Relaxed structures: Pd2Au3In8

Films of Pd2Au3In8 were cut with (010) or (100) faces. Each has the bulk's composition, and bare surfaces. Indices refer to the conventional cell of the ordered crystal (Cmmm). The in-plane lattice was held at the bulk's, and all atoms relaxed.

Pd2Au3In8 (Cmmm), relaxed in PBEsol (VASP):
{"group": "Cmmm", "cell": {"a": 9.211, "b": 12.969, "c": 4.645}, "sites": [["Au", "2a", 0, 0, 0], ["Au", "4h", 0.2273, 0.5, 0.5], ["In", "4j", 0, 0.1253, 0.5], ["In", "4j", 0, 0.3578, 0.5], ["In", "8p", 0.2306, 0.3701, 0], ["Pd", "4i", 0, 0.2335, 0]]}

Pd2Au3In8 (Cmmm), relaxed in N12 (VASP):
{"group": "Cmmm", "cell": {"a": 9.225, "b": 13.14, "c": 4.649}, "sites": [["Au", "2a", 0, 0, 0], ["Au", "4h", 0.2341, 0.5, 0.5], ["In", "4j", 0, 0.1292, 0.5], ["In", "4j", 0, 0.3623, 0.5], ["In", "8p", 0.2354, 0.369, 0], ["Pd", "4i", 0, 0.2397, 0]]}

Pd2Au3In8 (Cmmm), relaxed in LDA (SIESTA):
{"group": "Cmmm", "cell": {"a": 9.116, "b": 12.957, "c": 4.598}, "sites": [["Au", "2a", 0, 0, 0], ["Au", "4h", 0.2385, 0.5, 0.5], ["In", "4j", 0, 0.1302, 0.5], ["In", "4j", 0, 0.3637, 0.5], ["In", "8p", 0.2336, 0.3691, 0], ["Pd", "4i", 0, 0.2388, 0]]}

The (010) surface of Pd2Au3In8 (Cmmm), 13.0 Å film, relaxed in r2SCAN (VASP):
26
Lattice="4.6703 0 0 0 9.2895 0 0 0 25.5396" pbc="T T F"
Pd 0 4.645 6.675
In 0 2.107 7.588
In 0 7.182 7.588
In 2.335 0 7.788
In 2.335 4.645 7.787
Au 2.335 2.194 9.552
Au 0 4.645 9.598
Au 2.335 7.095 9.552
In 0 2.166 11.188
In 2.335 4.645 11.169
In 0 7.124 11.188
In 2.335 0 11.299
Pd 0 4.645 12.629
Pd 0 0 12.91
In 2.335 4.645 14.24
In 2.335 0 14.371
In 0 2.479 14.352
In 0 6.811 14.352
Au 0 0 15.942
Au 2.335 2.451 15.987
Au 2.335 6.839 15.987
In 2.335 0 17.753
In 2.335 4.645 17.751
In 0 2.537 17.952
In 0 6.752 17.952
Pd 0 0 18.864

The (010) surface of Pd2Au3In8 (Cmmm), 13.0 Å film, relaxed in PBEsol (VASP):
26
Lattice="4.645 0 0 0 9.2106 0 0 0 25.5396" pbc="T T F"
Pd 0 4.605 6.705
In 0 2.097 7.65
In 0 7.113 7.65
In 2.322 0 7.838
In 2.322 4.605 7.813
Au 2.322 2.208 9.57
Au 0 4.605 9.619
Au 2.322 7.003 9.57
In 0 2.148 11.199
In 2.322 4.605 11.202
In 0 7.063 11.199
In 2.322 0 11.285
Pd 0 4.605 12.632
Pd 0 0 12.908
In 2.322 0 14.338
In 0 2.458 14.341
In 2.322 4.605 14.255
In 0 6.753 14.341
Au 0 0 15.921
Au 2.322 2.397 15.97
Au 2.322 6.813 15.97
In 2.322 0 17.727
In 2.322 4.605 17.702
In 0 2.508 17.889
In 0 6.703 17.889
Pd 0 0 18.834

The (010) surface of Pd2Au3In8 (Cmmm), 13.0 Å film, relaxed in N12 (VASP):
26
Lattice="4.6497 0 0 0 9.2278 0 0 0 25.5396" pbc="T T F"
Pd 0 4.614 6.564
In 0 2.123 7.599
In 0 7.105 7.599
In 2.325 4.614 7.717
In 2.325 0 7.787
Au 2.325 2.238 9.529
Au 0 4.614 9.539
Au 2.325 6.99 9.529
In 2.325 0 11.25
In 0 2.166 11.191
In 2.325 4.614 11.198
In 0 7.062 11.191
Pd 0 4.614 12.645
Pd 0 0 12.894
In 2.325 0 14.342
In 0 2.448 14.348
In 2.325 4.614 14.29
In 0 6.78 14.348
Au 0 0 16
Au 2.325 2.376 16.011
Au 2.325 6.852 16.011
In 2.325 0 17.823
In 2.325 4.614 17.752
In 0 2.491 17.941
In 0 6.737 17.941
Pd 0 0 18.975

The (010) surface of Pd2Au3In8 (Cmmm), 13.0 Å film, relaxed in LDA (SIESTA):
26
Lattice="4.5948 0 0 0 9.113 0 0 0 25.5396" pbc="T T F"
Pd 0 4.556 6.671
In 0 2.063 7.657
In 0 7.05 7.657
In 2.297 0 7.85
In 2.297 4.556 7.79
Au 2.297 2.247 9.559
Au 0 4.556 9.59
Au 2.297 6.866 9.559
In 2.297 0 11.241
In 0 2.131 11.208
In 0 6.982 11.208
In 2.297 4.556 11.256
Pd 0 4.556 12.659
Pd 0 0 12.881
In 2.297 0 14.284
In 0 2.426 14.332
In 2.297 4.556 14.299
In 0 6.687 14.332
Au 0 0 15.95
Au 2.297 2.31 15.98
Au 2.297 6.803 15.98
In 2.297 4.556 17.69
In 2.297 0 17.75
In 0 2.494 17.883
In 0 6.619 17.883
Pd 0 0 18.869

The (100) surface of Pd2Au3In8 (Cmmm), 9.2 Å film, relaxed in r2SCAN (VASP):
26
Lattice="4.6703 0 0 0 13.073 0 0 0 21.8535" pbc="T T F"
In 0 1.672 6.635
In 0 11.401 6.635
Au 2.335 0 6.813
Au 0 6.537 8.344
In 2.335 4.996 8.363
In 2.335 8.077 8.363
Pd 0 3.58 8.647
Pd 0 9.493 8.647
In 2.335 2.049 8.726
In 2.335 11.024 8.726
Au 2.335 0 10.672
In 0 1.667 10.771
In 0 11.406 10.771
In 0 4.869 11.082
In 0 8.204 11.082
Au 2.335 6.537 11.181
In 2.335 4.488 13.128
In 2.335 8.585 13.128
Pd 0 2.957 13.207
Pd 0 10.116 13.207
Au 0 0 13.51
In 2.335 1.541 13.491
In 2.335 11.532 13.491
Au 2.335 6.537 15.04
In 0 4.865 15.218
In 0 8.208 15.218

The (100) surface of Pd2Au3In8 (Cmmm), 9.2 Å film, relaxed in PBEsol (VASP):
26
Lattice="4.645 0 0 0 12.9691 0 0 0 21.8535" pbc="T T F"
In 0 1.646 6.672
In 0 11.323 6.672
Au 2.322 0 6.824
In 2.322 4.947 8.405
In 2.322 8.022 8.405
Au 0 6.485 8.469
In 2.322 2.014 8.748
Pd 0 3.548 8.659
Pd 0 9.421 8.659
In 2.322 10.955 8.748
Au 2.322 0 10.709
In 0 1.662 10.772
In 0 11.307 10.772
In 0 4.823 11.081
Au 2.322 6.485 11.145
In 0 8.146 11.081
In 2.322 4.471 13.105
In 2.322 8.498 13.105
Pd 0 2.936 13.195
Pd 0 10.033 13.195
Au 0 0 13.384
In 2.322 1.537 13.448
In 2.322 11.432 13.448
Au 2.322 6.485 15.03
In 0 4.838 15.181
In 0 8.131 15.181

The (100) surface of Pd2Au3In8 (Cmmm), 9.2 Å film, relaxed in N12 (VASP):
26
Lattice="4.6497 0 0 0 13.1349 0 0 0 21.8535" pbc="T T F"
In 0 1.677 6.671
In 0 11.458 6.671
Au 2.325 0 6.809
In 2.325 5.021 8.509
Au 0 6.567 8.478
In 2.325 8.114 8.509
In 2.325 2.065 8.717
Pd 0 3.613 8.654
Pd 0 9.522 8.654
In 2.325 11.07 8.717
Au 2.325 0 10.654
In 0 1.692 10.749
In 0 11.442 10.749
In 0 4.875 11.104
In 0 8.26 11.104
Au 2.325 6.567 11.2
In 2.325 4.502 13.136
In 2.325 8.632 13.136
Pd 0 2.954 13.199
Pd 0 10.18 13.199
In 2.325 1.546 13.344
In 2.325 11.588 13.344
Au 0 0 13.376
Au 2.325 6.567 15.044
In 0 4.89 15.183
In 0 8.245 15.183

The (100) surface of Pd2Au3In8 (Cmmm), 9.2 Å film, relaxed in LDA (SIESTA):
26
Lattice="4.5948 0 0 0 12.9728 0 0 0 21.8535" pbc="T T F"
In 0 1.651 6.698
In 0 11.322 6.698
Au 2.297 0 6.849
In 2.297 4.925 8.362
In 2.297 8.048 8.362
Pd 0 3.535 8.667
Au 0 6.486 8.721
Pd 0 9.438 8.667
In 2.297 1.978 8.792
In 2.297 10.994 8.792
Au 2.297 0 10.828
In 0 1.698 10.755
In 0 11.274 10.755
Au 2.297 6.486 11.025
In 0 4.788 11.099
In 0 8.185 11.099
Au 0 0 13.133
In 2.297 4.508 13.061
In 2.297 8.465 13.061
Pd 0 2.951 13.187
Pd 0 10.021 13.187
In 2.297 1.562 13.492
In 2.297 11.411 13.492
Au 2.297 6.486 15.004
In 0 4.836 15.155
In 0 8.137 15.155
